Relaxed structures: GeSi3

Biaxial strain was applied to GeSi3 in the (010) plane. Positive strain is tensile. Indices refer to the conventional cell of the ordered crystal (Pmn21). On the cubic axes of the simpler crystal in which Si and Ge aren't told apart, (010) is of the type {110}. The atoms and the rest of the lattice relaxed, so that the only stress is the imposed one.

GeSi3 (Pmn21), -1.5% biaxial strain in the (010) plane, relaxed in PBEsol (VASP):
{"group": "Pmn2_1", "cell": {"a": 3.824, "b": 7.822, "c": 5.4}, "sites": [["Ge", "2a", 0, 0.6268, 0.7485], ["Si", "2a", 0, 0.1232, 0.7483], ["Si", "2a", 0, 0.3716, 0.5063], ["Si", "2a", 0, 0.8785, 0.4969]]}

GeSi3 (Pmn21), +1.5% biaxial strain in the (010) plane, relaxed in PBEsol (VASP):
{"group": "Pmn2_1", "cell": {"a": 3.94, "b": 7.705, "c": 5.564}, "sites": [["Ge", "2a", 0, 0.6271, 0.7518], ["Si", "2a", 0, 0.1229, 0.751], ["Si", "2a", 0, 0.3714, 0.5035], ["Si", "2a", 0, 0.8787, 0.4937]]}

GeSi3 (Pmn21), +3% biaxial strain in the (010) plane, relaxed in PBEsol (VASP):
{"group": "Pmn2_1", "cell": {"a": 3.998, "b": 7.66, "c": 5.647}, "sites": [["Ge", "2a", 0, 0.6271, 0.7529], ["Si", "2a", 0, 0.1228, 0.7519], ["Si", "2a", 0, 0.3712, 0.5025], ["Si", "2a", 0, 0.8788, 0.4926]]}

GeSi3 (Pmn21), +3% biaxial strain in the (010) plane, relaxed in PBE (CP2K):
{"group": "Pmn2_1", "cell": {"a": 4.034, "b": 7.743, "c": 5.699}, "sites": [["Ge", "2a", 0, 0.6277, 0.7526], ["Si", "2a", 0, 0.1224, 0.7514], ["Si", "2a", 0, 0.3703, 0.5042], ["Si", "2a", 0, 0.8799, 0.4917]]}

GeSi3 (Pmn21), +3% biaxial strain in the (010) plane, other dimensions held, relaxed in PBEsol (VASP):
{"group": "Pmn2_1", "cell": {"a": 3.998, "b": 7.758, "c": 5.647}, "sites": [["Ge", "2a", 0, 0.627, 0.7522], ["Si", "2a", 0, 0.1228, 0.7512], ["Si", "2a", 0, 0.3712, 0.5033], ["Si", "2a", 0, 0.8788, 0.4934]]}
